Relaxed structures: TeP2O6F2

Biaxial strain was applied to TeP2O6F2 in the (0001) plane. Positive strain is tensile. Indices refer to the conventional cell of the ordered crystal (P-3). The atoms and the rest of the lattice relaxed, so that the only stress is the imposed one.

TeP2O6F2 (P-3), relaxed in rVV10 (our DFT code):
{"group": "P-3", "cell": {"a": 5.193, "c": 6.858}, "sites": [["F", "2d", "1/3", "2/3", 0.4754], ["O", "6g", 0.0619, 0.368, 0.1865], ["P", "2d", "1/3", "2/3", 0.2464], ["Te", "1a", 0, 0, 0]]}

TeP2O6F2 (P-3), relaxed in r2SCAN+D3(BJ) (our DFT code):
{"group": "P-3", "cell": {"a": 5.134, "c": 6.839}, "sites": [["F", "2d", "1/3", "2/3", 0.4696], ["O", "6g", 0.064, 0.3678, 0.1841], ["P", "2d", "1/3", "2/3", 0.2441], ["Te", "1a", 0, 0, 0]]}

TeP2O6F2 (P-3), -1% biaxial strain in the (0001) plane, relaxed in HSE06+D3 (VASP):
{"group": "P-3", "cell": {"a": 5.161, "c": 6.888}, "sites": [["F", "2d", "1/3", "2/3", 0.4651], ["O", "6g", 0.0749, 0.3659, 0.182], ["P", "2d", "1/3", "2/3", 0.2417], ["Te", "1a", 0, 0, 0]]}

TeP2O6F2 (P-3), -1% biaxial strain in the (0001) plane, relaxed in rVV10 (our DFT code):
{"group": "P-3", "cell": {"a": 5.141, "c": 6.933}, "sites": [["F", "2d", "1/3", "2/3", 0.4727], ["O", "6g", 0.0564, 0.3675, 0.1865], ["P", "2d", "1/3", "2/3", 0.2462], ["Te", "1a", 0, 0, 0]]}

TeP2O6F2 (P-3), -1% biaxial strain in the (0001) plane, relaxed in r2SCAN+D3(BJ) (our DFT code):
{"group": "P-3", "cell": {"a": 5.083, "c": 6.909}, "sites": [["F", "2d", "1/3", "2/3", 0.4671], ["O", "6g", 0.0585, 0.3672, 0.1843], ["P", "2d", "1/3", "2/3", 0.244], ["Te", "1a", 0, 0, 0]]}

TeP2O6F2 (P-3), -0.5% biaxial strain in the (0001) plane, relaxed in HSE06+D3 (VASP):
{"group": "P-3", "cell": {"a": 5.187, "c": 6.85}, "sites": [["F", "2d", "1/3", "2/3", 0.4666], ["O", "6g", 0.078, 0.3661, 0.1821], ["P", "2d", "1/3", "2/3", 0.2419], ["Te", "1a", 0, 0, 0]]}

TeP2O6F2 (P-3), -0.5% biaxial strain in the (0001) plane, relaxed in rVV10 (our DFT code):
{"group": "P-3", "cell": {"a": 5.167, "c": 6.897}, "sites": [["F", "2d", "1/3", "2/3", 0.4739], ["O", "6g", 0.0591, 0.3678, 0.1865], ["P", "2d", "1/3", "2/3", 0.2463], ["Te", "1a", 0, 0, 0]]}

TeP2O6F2 (P-3), -0.5% biaxial strain in the (0001) plane, relaxed in r2SCAN+D3(BJ) (our DFT code):
{"group": "P-3", "cell": {"a": 5.108, "c": 6.874}, "sites": [["F", "2d", "1/3", "2/3", 0.4683], ["O", "6g", 0.0612, 0.3675, 0.1842], ["P", "2d", "1/3", "2/3", 0.244], ["Te", "1a", 0, 0, 0]]}

TeP2O6F2 (P-3), +0.5% biaxial strain in the (0001) plane, relaxed in HSE06+D3 (VASP):
{"group": "P-3", "cell": {"a": 5.239, "c": 6.77}, "sites": [["F", "2d", "1/3", "2/3", 0.4699], ["O", "6g", 0.0845, 0.3665, 0.1824], ["P", "2d", "1/3", "2/3", 0.2424], ["Te", "1a", 0, 0, 0]]}

TeP2O6F2 (P-3), +0.5% biaxial strain in the (0001) plane, relaxed in rVV10 (our DFT code):
{"group": "P-3", "cell": {"a": 5.219, "c": 6.819}, "sites": [["F", "2d", "1/3", "2/3", 0.4769], ["O", "6g", 0.0647, 0.3683, 0.1865], ["P", "2d", "1/3", "2/3", 0.2465], ["Te", "1a", 0, 0, 0]]}

TeP2O6F2 (P-3), +0.5% biaxial strain in the (0001) plane, relaxed in r2SCAN+D3(BJ) (our DFT code):
{"group": "P-3", "cell": {"a": 5.16, "c": 6.803}, "sites": [["F", "2d", "1/3", "2/3", 0.4709], ["O", "6g", 0.0669, 0.368, 0.1841], ["P", "2d", "1/3", "2/3", 0.2441], ["Te", "1a", 0, 0, 0]]}

TeP2O6F2 (P-3), +1% biaxial strain in the (0001) plane, relaxed in rVV10 (our DFT code):
{"group": "P-3", "cell": {"a": 5.245, "c": 6.779}, "sites": [["F", "2d", "1/3", "2/3", 0.4785], ["O", "6g", 0.0675, 0.3685, 0.1866], ["P", "2d", "1/3", "2/3", 0.2467], ["Te", "1a", 0, 0, 0]]}

TeP2O6F2 (P-3), +1% biaxial strain in the (0001) plane, relaxed in r2SCAN+D3(BJ) (our DFT code):
{"group": "P-3", "cell": {"a": 5.185, "c": 6.766}, "sites": [["F", "2d", "1/3", "2/3", 0.4722], ["O", "6g", 0.0697, 0.3683, 0.1841], ["P", "2d", "1/3", "2/3", 0.2442], ["Te", "1a", 0, 0, 0]]}

TeP2O6F2 (P-3), +1% biaxial strain in the (0001) plane, other dimensions held, relaxed in HSE06+D3 (VASP):
{"group": "P-3", "cell": {"a": 5.265, "c": 6.811}, "sites": [["F", "2d", "1/3", "2/3", 0.4664], ["O", "6g", 0.0879, 0.3666, 0.1806], ["P", "2d", "1/3", "2/3", 0.2402], ["Te", "1a", 0, 0, 0]]}

TeP2O6F2 (P-3), +1% biaxial strain in the (0001) plane, other dimensions held, relaxed in rVV10 (our DFT code):
{"group": "P-3", "cell": {"a": 5.245, "c": 6.858}, "sites": [["F", "2d", "1/3", "2/3", 0.4736], ["O", "6g", 0.0675, 0.3685, 0.1849], ["P", "2d", "1/3", "2/3", 0.2444], ["Te", "1a", 0, 0, 0]]}

TeP2O6F2 (P-3), +1% biaxial strain in the (0001) plane, other dimensions held, relaxed in r2SCAN+D3(BJ) (our DFT code):
{"group": "P-3", "cell": {"a": 5.185, "c": 6.838}, "sites": [["F", "2d", "1/3", "2/3", 0.4677], ["O", "6g", 0.0698, 0.3682, 0.1825], ["P", "2d", "1/3", "2/3", 0.242], ["Te", "1a", 0, 0, 0]]}
